Tetragonal Mn2Al2PbSi from first principles

Mn2Al2PbSi was derived from Mn2Al2PbGe (P4mm; itself made from MnAlGe by substitution) by replacing Ge by Si.

How was it computed?
Structure relaxed by LDA in the program VASP. Also run on that structure: MS2 (VASP). Relaxed separately: the machine-learned potential MACE-MPA-0.

Computing times, on virtual CPUs of a shared server
Method | k-points | One run
LDA (VASP) | 9×9×6 | 3.5 min on 1 CPU
MS2 (VASP) | 9×9×6 | 5.6 min on 2 CPUs
MACE-MPA-0 | n/a | under 1 s on 1 CPU
One run is the wall time to compute the 6-atom cell from scratch, at fixed geometry with those k-points, plus any analysis of its bands, orbitals and charges, which differs between methods.

The density of states is a broadened average over interpolated bands, and can be 20% or more from the value at the Fermi level itself. The formation energy's elemental references include antiferromagnetic fcc Mn. Bulk Mn2Al2PbSi was computed with parallel spins. At its relaxed geometry under LDA, the lower of two antiparallel starts ends within 15 meV per magnetic atom, so the true order is left open.

Where are the atoms?
The crystal is tetragonal, P4mm (No. 99), with a = 3.966 Å, c = 5.867 Å. Its sites are Al 1a (0, 0, 0.731), 1b (1/2, 1/2, 0.263); Mn 2c (0, 1/2, 0.019); Si 1a (0, 0, 0.260); Pb 1b (1/2, 1/2, 0.707).

What does the calculation predict?
Property | Method and value
Formation energy (eV/atom) | LDA gives 0.023, MACE-MPA-0 gives 0.005
Spin moment per atom (μB) | LDA gives 0.45, MS2 gives 0.56
Volume per atom (Å³) | LDA gives 15.38, MACE-MPA-0 gives 16.48
Bulk modulus (GPa) | MACE-MPA-0 gives 80
Density of states at E_F (states/eV per atom) | LDA gives 0.80, MS2 gives 0.33

It has no band gap in LDA, and the states at the Fermi level are mainly Mn d.

What is known of its stability?
At 0 K, MACE-MPA-0 finds no imaginary vibration in a supercell of 48 atoms. In LDA it is unstable against its elements.